Relaxed structures: Cu

A uniaxial stress strained pure Cu along [111]. Positive strain is tensile. The atoms and the rest of the lattice relaxed, so that the only stress is the imposed one.

Cu (Fm-3m), +0.8% uniaxial strain along [111], relaxed in LDA (VASP):
{"group": "R-3m", "cell": {"a": 2.486, "c": 6.153}, "sites": [["Cu", "3a", 0, 0, 0]]}

Cu (Fm-3m), +1.6% uniaxial strain along [111], relaxed in LDA (VASP):
{"group": "R-3m", "cell": {"a": 2.481, "c": 6.202}, "sites": [["Cu", "3a", 0, 0, 0]]}

Cu (Fm-3m), +2.4% uniaxial strain along [111], relaxed in LDA (VASP):
{"group": "R-3m", "cell": {"a": 2.476, "c": 6.251}, "sites": [["Cu", "3a", 0, 0, 0]]}

Cu (Fm-3m), +2.4% uniaxial strain along [111], other dimensions held, relaxed in LDA (VASP):
{"group": "R-3m", "cell": {"a": 2.492, "c": 6.251}, "sites": [["Cu", "3a", 0, 0, 0]]}
